Relaxed structures: C32H16O6

Hydrostatic pressure was applied to C32H16O6. The atoms and the lattice relaxed at each pressure.

C32H16O6 (P21/c), relaxed in rVV10 (our DFT code) (doubtful: two programs disagree under rVV10):
{"group": "P2_1/c", "cell": {"a": 7.401, "b": 7.148, "c": 20.886, "beta": 102.27}, "sites": [["C", "4e", 0.0583, 0.5961, 0.3294], ["C", "4e", 0.0611, 0.5662, 0.0621], ["C", "4e", 0.0788, 0.5155, 0.4442], ["C", "4e", 0.1099, 0.0726, 0.0599], ["C", "4e", 0.1181, 0.5057, 0.9523], ["C", "4e", 0.1298, 0.1579, 0.1768], ["C", "4e", 0.1586, 0.5292, 0.3874], ["C", "4e", 0.1663, 0.6466, 0.1243], ["C", "4e", 0.1748, 0.5722, 0.0162], ["C", "4e", 0.1831, 0.0536, 0.0037], ["C", "4e", 0.2152, 0.1487, 0.1215], ["C", "4e", 0.2298, 0.2319, 0.2367], ["C", "4e", 0.353, 0.6577, 0.0487], ["C", "4e", 0.3977, 0.218, 0.1286], ["C", "4e", 0.4079, 0.2001, 0.7422], ["C", "4e", 0.4919, 0.2073, 0.6877], ["H", "4e", 0.1187, 0.604, 0.2862], ["H", "4e", 0.1622, 0.2373, 0.2783], ["H", "4e", 0.2065, 0.5089, 0.9168], ["H", "4e", 0.3005, 0.0185, 0.8914], ["H", "4e", 0.3247, 0.0955, 0.0044], ["H", "4e", 0.3684, 0.653, 0.8079], ["H", "4e", 0.4649, 0.2165, 0.087], ["H", "4e", 0.4832, 0.1411, 0.7881], ["O", "4e", 0.1249, 0.6705, 0.1764], ["O", "4e", 0.3429, 0.6987, 0.1136], ["O", "4e", 0.4908, 0.6912, 0.0284]]}

C32H16O6 (P21/c), at 1 GPa, relaxed in rVV10 (our DFT code) (doubtful: two programs disagree under rVV10):
{"group": "P2_1/c", "cell": {"a": 7.275, "b": 6.958, "c": 20.643, "beta": 102.39}, "sites": [["C", "4e", 0.0597, 0.5998, 0.3278], ["C", "4e", 0.0626, 0.5679, 0.0628], ["C", "4e", 0.0812, 0.5175, 0.4439], ["C", "4e", 0.1116, 0.0735, 0.0608], ["C", "4e", 0.1202, 0.5045, 0.9517], ["C", "4e", 0.1318, 0.1622, 0.1788], ["C", "4e", 0.1622, 0.532, 0.3866], ["C", "4e", 0.1698, 0.6507, 0.1255], ["C", "4e", 0.1781, 0.573, 0.0163], ["C", "4e", 0.1871, 0.0523, 0.0043], ["C", "4e", 0.2186, 0.1523, 0.123], ["C", "4e", 0.2336, 0.2391, 0.2393], ["C", "4e", 0.3592, 0.6593, 0.0493], ["C", "4e", 0.4035, 0.2248, 0.1299], ["C", "4e", 0.4139, 0.189, 0.7444], ["C", "4e", 0.499, 0.1961, 0.6894], ["H", "4e", 0.1212, 0.6081, 0.2842], ["H", "4e", 0.1651, 0.2439, 0.2813], ["H", "4e", 0.2099, 0.5071, 0.9159], ["H", "4e", 0.3068, 0.0167, 0.8909], ["H", "4e", 0.332, 0.0927, 0.0056], ["H", "4e", 0.3597, 0.6384, 0.8062], ["H", "4e", 0.4712, 0.2239, 0.0876], ["H", "4e", 0.4896, 0.1265, 0.7907], ["O", "4e", 0.1279, 0.6769, 0.1781], ["O", "4e", 0.35, 0.7024, 0.1148], ["O", "4e", 0.4998, 0.1921, 0.4708]]}

C32H16O6 (P21/c), at 1 GPa, relaxed in HSE06+D3(BJ) (our DFT code):
{"group": "P2_1/c", "cell": {"a": 7.289, "b": 7.026, "c": 20.518, "beta": 102.44}, "sites": [["C", "4e", 0.058, 0.6016, 0.3283], ["C", "4e", 0.0618, 0.5677, 0.0624], ["C", "4e", 0.0789, 0.5174, 0.4438], ["C", "4e", 0.1105, 0.0746, 0.0602], ["C", "4e", 0.1186, 0.5045, 0.9518], ["C", "4e", 0.1318, 0.1635, 0.1777], ["C", "4e", 0.1592, 0.533, 0.3865], ["C", "4e", 0.1699, 0.6512, 0.1249], ["C", "4e", 0.1756, 0.5722, 0.0162], ["C", "4e", 0.1841, 0.0537, 0.0036], ["C", "4e", 0.217, 0.153, 0.1222], ["C", "4e", 0.2327, 0.2398, 0.238], ["C", "4e", 0.3549, 0.6596, 0.0495], ["C", "4e", 0.4001, 0.2237, 0.1289], ["C", "4e", 0.411, 0.1902, 0.7431], ["C", "4e", 0.495, 0.1986, 0.6881], ["H", "4e", 0.1184, 0.6108, 0.2847], ["H", "4e", 0.1648, 0.246, 0.28], ["H", "4e", 0.207, 0.5069, 0.9158], ["H", "4e", 0.3023, 0.015, 0.8905], ["H", "4e", 0.3268, 0.0957, 0.0044], ["H", "4e", 0.3649, 0.6423, 0.8077], ["H", "4e", 0.4669, 0.2215, 0.0867], ["H", "4e", 0.4866, 0.1279, 0.7892], ["O", "4e", 0.1291, 0.6775, 0.177], ["O", "4e", 0.3441, 0.7014, 0.1137], ["O", "4e", 0.4927, 0.6931, 0.0292]]}

C32H16O6 (P21/c), at 2 GPa, relaxed in r2SCAN+D3(BJ) (our DFT code) (doubtful: two programs disagree under rVV10):
{"group": "P2_1/c", "cell": {"a": 7.159, "b": 6.846, "c": 20.293, "beta": 103.44}, "sites": [["C", "4e", 0.0415, 0.6164, 0.3254], ["C", "4e", 0.0606, 0.5722, 0.0634], ["C", "4e", 0.0754, 0.5236, 0.4425], ["C", "4e", 0.1188, 0.0784, 0.0604], ["C", "4e", 0.124, 0.5022, 0.9526], ["C", "4e", 0.1508, 0.5435, 0.3839], ["C", "4e", 0.1511, 0.1803, 0.1791], ["C", "4e", 0.1668, 0.6619, 0.1268], ["C", "4e", 0.1795, 0.5746, 0.0179], ["C", "4e", 0.1888, 0.0505, 0.0027], ["C", "4e", 0.2328, 0.1633, 0.122], ["C", "4e", 0.2585, 0.234, 0.7389], ["C", "4e", 0.3617, 0.6634, 0.0532], ["C", "4e", 0.4185, 0.2374, 0.1267], ["C", "4e", 0.4388, 0.1593, 0.7417], ["C", "4e", 0.481, 0.6744, 0.8146], ["H", "4e", 0.0984, 0.6285, 0.2807], ["H", "4e", 0.1939, 0.2237, 0.782], ["H", "4e", 0.2161, 0.5031, 0.9174], ["H", "4e", 0.296, 0.0061, 0.8867], ["H", "4e", 0.3347, 0.0893, 0.0028], ["H", "4e", 0.3396, 0.6145, 0.812], ["H", "4e", 0.4813, 0.2318, 0.0832], ["H", "4e", 0.4818, 0.5883, 0.713], ["O", "4e", 0.1209, 0.6939, 0.1785], ["O", "4e", 0.3482, 0.7116, 0.1178], ["O", "4e", 0.4938, 0.1933, 0.4654]]}

C32H16O6 (P21/c), at 2 GPa, relaxed in rVV10 (our DFT code) (doubtful: two programs disagree under rVV10):
{"group": "P2_1/c", "cell": {"a": 7.172, "b": 6.881, "c": 20.351, "beta": 103.27}, "sites": [["C", "4e", 0.0418, 0.6184, 0.3249], ["C", "4e", 0.0585, 0.5727, 0.0636], ["C", "4e", 0.0757, 0.5243, 0.4423], ["C", "4e", 0.1193, 0.0791, 0.0605], ["C", "4e", 0.1262, 0.5028, 0.953], ["C", "4e", 0.1514, 0.5448, 0.3835], ["C", "4e", 0.1516, 0.182, 0.1794], ["C", "4e", 0.1618, 0.6622, 0.1273], ["C", "4e", 0.1801, 0.5755, 0.0185], ["C", "4e", 0.1895, 0.0501, 0.0026], ["C", "4e", 0.2337, 0.1644, 0.1221], ["C", "4e", 0.2593, 0.2316, 0.7392], ["C", "4e", 0.3622, 0.6639, 0.0541], ["C", "4e", 0.4204, 0.2379, 0.1267], ["C", "4e", 0.4403, 0.1572, 0.7418], ["C", "4e", 0.4788, 0.6732, 0.8147], ["H", "4e", 0.0992, 0.631, 0.2801], ["H", "4e", 0.1947, 0.2211, 0.7826], ["H", "4e", 0.2199, 0.5034, 0.918], ["H", "4e", 0.2972, 0.0048, 0.886], ["H", "4e", 0.3361, 0.0887, 0.0025], ["H", "4e", 0.3365, 0.6139, 0.8121], ["H", "4e", 0.4799, 0.5862, 0.7128], ["H", "4e", 0.4839, 0.231, 0.083], ["O", "4e", 0.1127, 0.6952, 0.1789], ["O", "4e", 0.347, 0.7128, 0.1193], ["O", "4e", 0.4911, 0.1936, 0.4641]]}

C32H16O6 (P21/c), at 2 GPa, relaxed in HSE06+D3(BJ) (our DFT code):
{"group": "P2_1/c", "cell": {"a": 7.185, "b": 6.897, "c": 20.247, "beta": 103.12}, "sites": [["C", "4e", 0.0425, 0.6187, 0.3257], ["C", "4e", 0.0577, 0.5718, 0.0632], ["C", "4e", 0.0747, 0.5239, 0.4425], ["C", "4e", 0.1174, 0.0792, 0.0599], ["C", "4e", 0.1253, 0.5022, 0.9532], ["C", "4e", 0.1495, 0.1808, 0.1785], ["C", "4e", 0.1503, 0.5454, 0.3837], ["C", "4e", 0.162, 0.6606, 0.1269], ["C", "4e", 0.178, 0.5741, 0.0184], ["C", "4e", 0.1869, 0.0514, 0.0021], ["C", "4e", 0.2307, 0.1633, 0.1214], ["C", "4e", 0.2563, 0.2349, 0.7382], ["C", "4e", 0.3584, 0.6632, 0.0543], ["C", "4e", 0.4161, 0.2344, 0.1261], ["C", "4e", 0.4361, 0.1633, 0.741], ["C", "4e", 0.4837, 0.6793, 0.8154], ["H", "4e", 0.0995, 0.6321, 0.281], ["H", "4e", 0.1917, 0.2237, 0.7813], ["H", "4e", 0.2187, 0.5024, 0.9183], ["H", "4e", 0.2949, 0.003, 0.8862], ["H", "4e", 0.3315, 0.0916, 0.0016], ["H", "4e", 0.3422, 0.6219, 0.8128], ["H", "4e", 0.4793, 0.2273, 0.0825], ["H", "4e", 0.4844, 0.5939, 0.7136], ["O", "4e", 0.1144, 0.692, 0.1782], ["O", "4e", 0.3414, 0.7099, 0.1183], ["O", "4e", 0.4979, 0.1943, 0.4638]]}

C32H16O6 (P21/c), at 3 GPa, relaxed in r2SCAN+D3(BJ) (our DFT code):
{"group": "P2_1/c", "cell": {"a": 7.078, "b": 6.734, "c": 20.189, "beta": 103.37}, "sites": [["C", "4e", 0.044, 0.6145, 0.3246], ["C", "4e", 0.0619, 0.572, 0.0638], ["C", "4e", 0.0775, 0.5232, 0.4424], ["C", "4e", 0.1192, 0.0783, 0.0609], ["C", "4e", 0.1244, 0.5038, 0.952], ["C", "4e", 0.1507, 0.1794, 0.1802], ["C", "4e", 0.1544, 0.5421, 0.3836], ["C", "4e", 0.1697, 0.6625, 0.1273], ["C", "4e", 0.1812, 0.5757, 0.0178], ["C", "4e", 0.1915, 0.0498, 0.0033], ["C", "4e", 0.2338, 0.1637, 0.1229], ["C", "4e", 0.2588, 0.2339, 0.7404], ["C", "4e", 0.3657, 0.6641, 0.0531], ["C", "4e", 0.421, 0.2402, 0.1276], ["C", "4e", 0.4403, 0.1564, 0.7431], ["C", "4e", 0.4783, 0.6701, 0.8134], ["H", "4e", 0.1019, 0.6253, 0.2797], ["H", "4e", 0.1936, 0.2252, 0.7837], ["H", "4e", 0.2163, 0.5061, 0.9162], ["H", "4e", 0.3012, 0.0088, 0.8866], ["H", "4e", 0.3358, 0.6077, 0.8107], ["H", "4e", 0.3396, 0.0875, 0.004], ["H", "4e", 0.4801, 0.5839, 0.7114], ["H", "4e", 0.4842, 0.2359, 0.0838], ["O", "4e", 0.1236, 0.695, 0.1794], ["O", "4e", 0.353, 0.713, 0.1181], ["O", "4e", 0.4881, 0.1934, 0.4657]]}

C32H16O6 (P21/c), at 3 GPa, relaxed in rVV10 (VASP):
{"group": "P2_1/c", "cell": {"a": 7.076, "b": 6.75, "c": 20.244, "beta": 103.21}, "sites": [["C", "4e", 0.0448, 0.6149, 0.324], ["C", "4e", 0.0606, 0.5725, 0.064], ["C", "4e", 0.0783, 0.5237, 0.4423], ["C", "4e", 0.1199, 0.0784, 0.0612], ["C", "4e", 0.1261, 0.5049, 0.9521], ["C", "4e", 0.151, 0.1802, 0.1808], ["C", "4e", 0.1558, 0.5422, 0.3832], ["C", "4e", 0.1661, 0.6628, 0.1279], ["C", "4e", 0.1821, 0.5771, 0.0181], ["C", "4e", 0.1928, 0.0489, 0.0035], ["C", "4e", 0.2349, 0.1646, 0.1232], ["C", "4e", 0.2595, 0.2325, 0.7411], ["C", "4e", 0.3669, 0.6654, 0.0535], ["C", "4e", 0.4232, 0.2415, 0.1279], ["C", "4e", 0.4419, 0.1539, 0.7437], ["C", "4e", 0.4758, 0.6677, 0.8131], ["H", "4e", 0.1035, 0.6257, 0.2791], ["H", "4e", 0.1942, 0.2243, 0.7848], ["H", "4e", 0.219, 0.5078, 0.9163], ["H", "4e", 0.3034, 0.0091, 0.8862], ["H", "4e", 0.3326, 0.6047, 0.8105], ["H", "4e", 0.3422, 0.0859, 0.0042], ["H", "4e", 0.4786, 0.581, 0.7107], ["H", "4e", 0.487, 0.237, 0.0839], ["O", "4e", 0.117, 0.6959, 0.1802], ["O", "4e", 0.3537, 0.7147, 0.1194], ["O", "4e", 0.4838, 0.1944, 0.465]]}
